Relaxed structures: AlB2P3

In AlB2P3, one Al atom in 12 was replaced by Si, Ge or Hg. All runs used one cell of 72 atoms, in which the atoms and the lattice relaxed.

Si substituting for Al in AlB2P3 (Cmc21), 1 in 12, relaxed in PBE:
72
Lattice="5.169 8.953 0 0.0013 -0.0008 -11.1824 -10.3092 -0.0167 5.5924" pbc="T T T"
P 0.179 2.139 -9.155
P 3.406 7.728 -9.155
P 1.455 5.129 -8.892
Si -1.686 0.973 -8.412
B -0.099 3.948 -8.384
B 1.7 7.065 -8.384
P -5.347 0.827 -6.373
P -0.186 3.824 -6.377
P -3.389 4.217 -6.373
P 1.764 7.202 -6.377
P -1.455 0.84 -6.136
P -6.592 3.806 -6.09
P -1.429 6.794 -6.087
B -6.843 1.885 -5.596
Al -3.459 1.997 -5.603
B 0.099 2.014 -5.619
B -1.679 4.872 -5.59
B -5.054 4.984 -5.596
Al 1.722 4.975 -5.614
Al -3.427 7.947 -5.615
B 3.475 7.86 -5.619
B 0.111 7.971 -5.59
P -6.922 1.738 -3.583
P 0.194 2.139 -3.596
P -1.753 4.72 -3.578
P -4.966 5.125 -3.583
P 3.414 7.716 -3.596
P 0.205 8.111 -3.578
P -3.71 2.142 -3.286
P 1.447 5.133 -3.293
P -3.701 8.105 -3.294
B -5.258 0.967 -2.795
Al -1.708 0.986 -2.806
B -8.629 1.068 -2.789
B -0.095 3.948 -2.801
Al -6.865 3.964 -2.818
B -3.466 4.07 -2.795
B -5.239 6.939 -2.789
Al -1.701 6.95 -2.818
B 1.702 7.061 -2.801
P -5.349 0.829 -0.782
P -8.548 1.224 -0.782
P -0.189 3.816 -0.781
P -3.393 4.218 -0.782
P -5.334 6.79 -0.782
P 1.77 7.209 -0.781
P -1.438 0.83 -0.485
P -6.591 3.806 -0.499
P -1.428 6.793 -0.499
B -6.837 1.886 0.001
Al -3.433 1.982 -0.047
B 0.092 2.009 0.008
B -1.68 4.873 -0.002
B -5.052 4.978 0.001
Al 1.718 4.977 -0.029
Al -3.424 7.945 -0.023
B 3.475 7.869 0.008
B 0.109 7.971 -0.002
P -6.889 1.735 2.013
P -1.745 4.723 2.011
P -4.947 5.099 2.013
P 0.206 8.103 2.011
P -3.648 2.106 2.301
P -3.695 8.102 2.297
B -5.222 0.953 2.8
B -8.615 1.072 2.791
Al -6.866 3.964 2.775
B -3.436 4.046 2.8
B -5.236 6.925 2.791
Al -1.7 6.95 2.777
P -8.555 1.226 4.812
P -5.339 6.796 4.812

Ge substituting for Al in AlB2P3 (Cmc21), 1 in 12, relaxed in PBE:
72
Lattice="5.1724 8.9589 0 0.0026 -0.0015 -11.1974 -10.3214 -0.0136 5.6011" pbc="T T T"
P 0.239 2.177 -9.189
P 3.407 7.663 -9.189
P 1.452 5.134 -8.903
Ge -1.685 0.973 -8.434
B -0.094 3.958 -8.396
B 1.698 7.061 -8.396
P -5.353 0.829 -6.381
P -0.184 3.824 -6.385
P -3.395 4.221 -6.381
P 1.769 7.206 -6.385
P -1.46 0.843 -6.083
P -6.599 3.81 -6.097
P -1.433 6.8 -6.098
B -6.848 1.887 -5.601
Al -3.464 2 -5.604
B 0.101 2.012 -5.614
B -1.68 4.876 -5.599
B -5.059 4.987 -5.601
Al 1.725 4.977 -5.619
B 3.48 7.866 -5.614
Al -3.433 7.955 -5.619
B 0.11 7.976 -5.599
P -6.917 1.739 -3.586
P 0.193 2.143 -3.591
P -1.753 4.726 -3.585
P -4.964 5.121 -3.586
P 3.413 7.72 -3.591
P 0.203 8.115 -3.585
P -3.71 2.142 -3.287
P 1.45 5.136 -3.298
P -3.711 8.115 -3.297
B -5.256 0.967 -2.799
Al -1.709 0.987 -2.803
B -8.625 1.078 -2.794
Al -6.874 3.969 -2.821
B -0.093 3.957 -2.804
B -3.465 4.069 -2.799
B -5.246 6.93 -2.794
Al -1.707 6.958 -2.822
B 1.699 7.061 -2.804
P -5.355 0.83 -0.785
P -8.557 1.23 -0.783
P -0.189 3.824 -0.786
P -3.396 4.222 -0.785
P -5.344 6.796 -0.783
P 1.766 7.21 -0.786
P -1.439 0.831 -0.476
P -6.6 3.81 -0.5
P -1.432 6.799 -0.501
B -6.845 1.888 0.001
Al -3.442 1.988 -0.044
B 0.105 2.019 0.002
B -1.684 4.878 -0.002
B -5.058 4.984 0.001
Al 1.719 4.98 -0.026
B 3.477 7.859 0.002
Al -3.43 7.953 -0.026
B 0.107 7.978 -0.002
P -6.91 1.738 2.015
P -1.753 4.725 2.014
P -4.96 5.115 2.015
P 0.204 8.114 2.014
P -3.716 2.145 2.288
P -3.703 8.111 2.296
B -5.248 0.963 2.805
B -8.629 1.075 2.796
Al -6.873 3.968 2.781
B -3.457 4.063 2.805
B -5.246 6.936 2.796
Al -1.706 6.957 2.779
P -8.561 1.228 4.815
P -5.344 6.8 4.815

Hg substituting for Al in AlB2P3 (Cmc21), 1 in 12, spin-polarized, relaxed in PBE:
72
Lattice="5.1562 8.9308 0 0.0027 -0.0015 -11.2551 -10.3345 0.0128 5.63" pbc="T T T"
P 0.268 2.164 -9.274
P 3.417 7.616 -9.274
P 1.439 5.123 -8.943
Hg -1.774 1.024 -8.403
B -0.122 3.923 -8.438
B 1.698 7.074 -8.438
P -5.355 0.847 -6.425
P -0.197 3.803 -6.42
P -3.411 4.214 -6.425
P 1.765 7.2 -6.42
P -6.615 3.819 -6.133
P -1.448 6.79 -6.14
P -1.446 0.835 -5.99
B -6.851 1.895 -5.624
Al -3.442 1.987 -5.636
B 0.113 2.003 -5.6
B -1.693 4.867 -5.632
B -5.067 4.985 -5.624
Al 1.71 4.966 -5.649
B 3.478 7.831 -5.6
Al -3.449 7.945 -5.645
B 0.095 7.963 -5.632
P -6.911 1.747 -3.605
P 0.201 2.15 -3.59
P -1.761 4.72 -3.61
P -4.968 5.112 -3.605
P 3.395 7.682 -3.59
P 0.188 8.096 -3.61
P -3.73 2.154 -3.318
P 1.444 5.12 -3.321
P -3.726 8.105 -3.325
Al -1.723 0.994 -2.857
B -5.259 0.973 -2.811
B -8.629 1.105 -2.819
Al -6.889 3.977 -2.826
B -0.097 3.957 -2.809
B -3.472 4.068 -2.811
B -5.271 6.921 -2.819
Al -1.724 6.949 -2.832
B 1.681 7.037 -2.809
P -5.36 0.841 -0.796
P -8.574 1.247 -0.797
P -0.194 3.821 -0.795
P -3.409 4.221 -0.796
P -5.367 6.802 -0.797
P 1.75 7.188 -0.795
P -1.447 0.835 -0.527
P -6.618 3.821 -0.503
P -1.452 6.792 -0.506
B -6.861 1.895 0
Al -3.45 1.992 -0.017
B 0.112 2.007 -0.01
B -1.696 4.869 0.002
B -5.072 4.994 0
Al 1.716 4.963 -0.008
B 3.474 7.83 -0.01
Al -3.456 7.949 -0.021
B 0.091 7.965 0.002
P -6.954 1.749 2.021
P -1.776 4.713 2.021
P -4.991 5.148 2.021
P 0.186 8.112 2.021
P -3.839 2.217 2.256
P -3.732 8.109 2.304
B -5.3 0.993 2.814
B -8.651 1.096 2.819
Al -6.889 3.977 2.797
B -3.51 4.094 2.814
B -5.274 6.944 2.819
Al -1.722 6.948 2.79
P -8.567 1.243 4.83
P -5.36 6.798 4.83
